TaVMoRu (F-43m)

The starting structure is a calculated one from the Alexandria database (agm001312777).

Method
The geometry is from r2SCAN (our DFT code, 500 eV cutoff) under symmetry constraints. Values from the hybrid HSE06 (our DFT code) follow a separate relaxation.

Computing times, on virtual CPUs of a shared AMD EPYC server
Method | k-points | One run
r2SCAN (our DFT code) | 10×10×10 | 32 s on 1 CPU
SCAN (GPAW) | 10×10×10 | not given
HSE06 (our DFT code) | 8×8×8 | 62 s on 2 CPUs
RPA@r2SCAN (VASP) | n/a | not given
One run is the wall time to compute the 4-atom cell from scratch, at fixed geometry with those k-points, plus any analysis of its bands, orbitals and charges, which differs between methods. The RPA's time for a cell covers about twenty starts of its program, on the primitive cell and several k-meshes, which count as one run.

The plasma energy is the unscreened one, from the bands' slopes on the Fermi surface, which was sampled on a fine grid of its own, and not on the k-mesh. It is not the plasmon's energy, which is shifted by transitions between bands. Among metals that have been measured, Drude fits to optical data mostly come within 10% of such values for simple and noble metals. They are up to about 40% lower for transition metals and their compounds, and lower still for strongly correlated ones. Spin-orbit coupling can matter with Ta: in tests on metals with 5d elements, it lowered the plasma energy by 5% typically and 17% at most. The resistivity is only the part that phonons cause in a perfect, ordered crystal, by the Boltzmann equation with harmonic phonons and no thermal expansion. ABINIT's is scaled to our DFT code's PBEsol plasma energy. In tests, half of 74 compounds measured 1.1 to 2 times r2SCAN's value, or 1.2 to 2.1 times PBEsol's, in part from their defects. A quarter measured more, carbides often several times as much, and a few about a third less than was computed. Spin-orbit coupling is left out, and can matter with Ta: in tests with Ta, W, Re, Ir and Pt, leaving it out put the resistivity 4 to 36% low. HSE06 tends to make a metal's bands too wide and its moments too large, so a GGA is often nearer to measurement.

Structure
The crystal is cubic (F-43m). Its primitive cell in POSCAR format:
TaVMoRu
1.0
0 3.1068 3.1068
3.1068 0 3.1068
3.1068 3.1068 0
V Mo Ru Ta
1 1 1 1
Direct
0.5 0.5 0.5
0.75 0.75 0.75
0.25 0.25 0.25
0 0 0

Properties
Formation energy (eV/atom): r2SCAN gives −0.319, HSE06 gives −0.402
Volume per atom (Å³): r2SCAN gives 14.99, HSE06 gives 14.83
Resistivity from phonons at 300 K (mean over directions), in μΩ cm: r2SCAN gives 18.4
Drude plasma energy (mean over directions), in eV: r2SCAN gives 3.43

It has no band gap in r2SCAN. It has none in HSE06 either. VdW-DF2 in the program VASP disagrees on the volume per atom, giving 16.17 Å³.

Stability
At 0 K, r2SCAN finds no imaginary vibration in a supercell of 256 atoms. The RPA's numerical error is about 5 meV per atom in a crystal with a clear gap and 15 in one without, or at times three times that, so it doesn't resolve smaller differences. In RPA@r2SCAN (VASP), at the r2SCAN geometry, this crystal's formation energy from the elements is −0.294 eV/atom.